Relaxed structures: Mg2SiO4

In Mg2SiO4, one Mg atom in 8 was replaced by Te or Pb. All runs used one cell of 28 atoms, in which the atoms and the lattice relaxed.

Te substituting for Mg in Mg2SiO4 (Fd-3m), 1 in 8, relaxed in HSE06:
28
Lattice="0.1893 -3.9739 -3.9739 0 -4.0058 4.0058 -9.3621 0.1858 0.1858" pbc="T T T"
Mg -5.988 -4.763 -2.866
Mg -0.759 -3.027 -1.114
O -0.829 -5.03 -1.025
Mg -5.988 -6.87 -0.759
Mg -8.057 -4.84 -0.835
O -5.865 -4.817 -0.813
O -4.002 -2.877 -0.774
O -8.085 -2.798 -0.84
Si -4.982 -3.821 0.184
O -0.516 -7.092 0.918
Mg -0.759 -5.119 0.978
O -1.083 -3.028 0.977
O -4.002 -4.779 1.127
O -2.917 -1.019 1.102
O -8.265 -0.867 1.09
O -6.271 -6.777 1.234
Te -3.455 -6.833 1.178
O -8.085 -4.845 1.206
Mg -8.161 -2.854 1.15
O -5.908 -2.848 1.156
Si -1.961 -2.023 1.982
Si -7.141 -5.818 2.193
O -0.862 -5.011 3
O -2.917 -2.902 2.985
O -6.219 -4.867 3.143
Mg -3.004 -4.877 3.133
O -8.265 -2.914 3.138
Si -9.193 -3.883 4.128

Te substituting for Mg in Mg2SiO4 (Fd-3m), 1 in 8, relaxed in PBEsol:
28
Lattice="0.1958 -4.0069 -4.0069 0 -4.0304 4.0304 -9.1515 0.2002 0.2002" pbc="T T T"
Mg -5.786 -4.789 -2.877
Mg -0.787 -3.036 -1.112
O -0.834 -5.057 -1.028
Mg -5.786 -6.906 -0.76
Mg -7.858 -4.857 -0.828
O -5.709 -4.846 -0.817
O -3.842 -2.902 -0.771
O -7.895 -2.799 -0.827
Si -4.833 -3.839 0.19
O -0.522 -7.138 0.921
Mg -0.787 -5.141 0.994
O -1.056 -3.042 0.987
Te -3.336 -6.919 1.141
O -3.842 -4.8 1.127
O -2.923 -1.045 1.099
O -8.067 -0.857 1.114
O -7.895 -4.857 1.23
Mg -7.971 -2.855 1.174
O -5.754 -2.856 1.173
O -6.087 -6.809 1.25
Si -1.941 -2.037 1.992
Si -6.951 -5.839 2.221
O -0.888 -5.037 3.022
O -2.923 -2.93 2.984
Mg -3.077 -4.937 3.122
O -5.992 -4.89 3.17
O -8.067 -2.915 3.172
Si -8.996 -3.892 4.167

Te substituting for Mg in Mg2SiO4 (Fd-3m), 1 in 8, relaxed in r2SCAN:
28
Lattice="0.1986 -3.9865 -3.9865 0 -4.0115 4.0115 -9.2783 0.1993 0.1993" pbc="T T T"
Mg -5.902 -4.761 -2.862
Mg -0.764 -3.03 -1.116
O -0.825 -5.04 -1.03
Mg -5.902 -6.872 -0.751
Mg -7.972 -4.836 -0.826
O -5.8 -4.816 -0.805
O -3.939 -2.876 -0.765
O -8.006 -2.789 -0.828
Si -4.92 -3.816 0.194
O -0.507 -7.107 0.914
Mg -0.764 -5.126 0.98
O -1.07 -3.032 0.978
O -3.939 -4.775 1.135
O -2.914 -1.033 1.095
O -8.187 -0.855 1.106
Te -3.399 -6.868 1.153
O -6.201 -6.777 1.245
O -8.006 -4.838 1.221
Mg -8.081 -2.845 1.165
O -5.844 -2.841 1.17
Si -1.949 -2.029 1.981
Si -7.063 -5.814 2.208
O -0.871 -5.018 3.004
O -2.914 -2.916 2.977
Mg -3.041 -4.905 3.117
O -6.131 -4.863 3.158
O -8.187 -2.904 3.155
Si -9.115 -3.876 4.146

Pb substituting for Mg in Mg2SiO4 (Fd-3m), 1 in 8, relaxed in HSE06:
{"group": "P2/m", "cell": {"a": 5.836, "b": 5.879, "c": 8.216, "beta": 91.23}, "sites": [["Mg", "1a", 0, 0, 0], ["Mg", "1f", 0, 0.5, 0.5], ["Mg", "1h", 0.5, 0.5, 0.5], ["Mg", "4o", 0.2431, 0.2531, 0.7456], ["O", "2m", 0.0159, 0, 0.2595], ["O", "2m", 0.49, 0, 0.2896], ["O", "2n", 0.009, 0.5, 0.2533], ["O", "2n", 0.4804, 0.5, 0.2415], ["O", "4o", 0.2197, 0.2809, 0.0068], ["O", "4o", 0.2431, 0.2407, 0.4969], ["Pb", "1d", 0.5, 0, 0], ["Si", "2m", 0.2467, 0, 0.3876], ["Si", "2n", 0.2339, 0.5, 0.131]]}

Pb substituting for Mg in Mg2SiO4 (Fd-3m), 1 in 8, relaxed in PBEsol:
{"group": "P2/m", "cell": {"a": 5.844, "b": 5.891, "c": 8.229, "beta": 91.24}, "sites": [["Mg", "1a", 0, 0, 0], ["Mg", "1f", 0, 0.5, 0.5], ["Mg", "1h", 0.5, 0.5, 0.5], ["Mg", "4o", 0.244, 0.253, 0.7462], ["O", "2m", 0.0151, 0, 0.2589], ["O", "2m", 0.4916, 0, 0.2896], ["O", "2n", 0.0083, 0.5, 0.2535], ["O", "2n", 0.4816, 0.5, 0.2418], ["O", "4o", 0.2193, 0.2807, 0.0059], ["O", "4o", 0.2432, 0.2417, 0.4969], ["Pb", "1d", 0.5, 0, 0], ["Si", "2m", 0.2465, 0, 0.3876], ["Si", "2n", 0.2341, 0.5, 0.1312]]}

Pb substituting for Mg in Mg2SiO4 (Fd-3m), 1 in 8, relaxed in r2SCAN:
{"group": "P2/m", "cell": {"a": 5.837, "b": 5.881, "c": 8.217, "beta": 91.23}, "sites": [["Mg", "1a", 0, 0, 0], ["Mg", "1f", 0, 0.5, 0.5], ["Mg", "1h", 0.5, 0.5, 0.5], ["Mg", "4o", 0.2436, 0.2531, 0.7459], ["O", "2m", 0.0156, 0, 0.2592], ["O", "2m", 0.4905, 0, 0.29], ["O", "2n", 0.0089, 0.5, 0.2534], ["O", "2n", 0.4809, 0.5, 0.2415], ["O", "4o", 0.2192, 0.2812, 0.0065], ["O", "4o", 0.243, 0.241, 0.4969], ["Pb", "1d", 0.5, 0, 0], ["Si", "2m", 0.2465, 0, 0.3876], ["Si", "2n", 0.234, 0.5, 0.1311]]}
